Orthorhombic NbCo2SbS2 from first principles

The starting structure is that of CoSbS (Pmn2_1), with 1/2 of the Sb replaced by Nb in one ordered arrangement.

How was it computed?
VASP relaxed the cell in PBEsol, with PBE PAW potentials (S, Co, Nb_sv, Sb), a 450 eV cutoff, Gaussian smearing of 0.02 eV.

Computing times, on virtual CPUs of a shared server
Method | k-points | One run
PBEsol (VASP) | 7×3×5 | 4.4 min on 1 CPU
One run is the wall time to compute the 12-atom cell from scratch, at fixed geometry with those k-points, plus any analysis of its bands, orbitals and charges, which differs between methods.

The properties listed below are for a state with no moment on Co. The formation energy's elemental references include the S8 molecule.

Where are the atoms?
Orthorhombic, Pmn21 (No. 31), with a = 3.625 Å, b = 9.299 Å, c = 5.658 Å
S 2a (0, 0.994, 0.353), 2a (0, 0.490, 0.385)
Co 2a (0, 0.884, 0.983), 2a (0, 0.379, 0.027)
Nb 2a (0, 0.782, 0.607)
Sb 2a (0, 0.269, 0.629)

What does the calculation predict?
Band gap (eV): PBEsol gives 0.11
Formation energy (eV/atom): PBEsol gives −0.329
Volume per atom (Å³): PBEsol gives 15.89

The machine-learned potential SevenNet-0 has no result, as it relaxes the parent to another structure.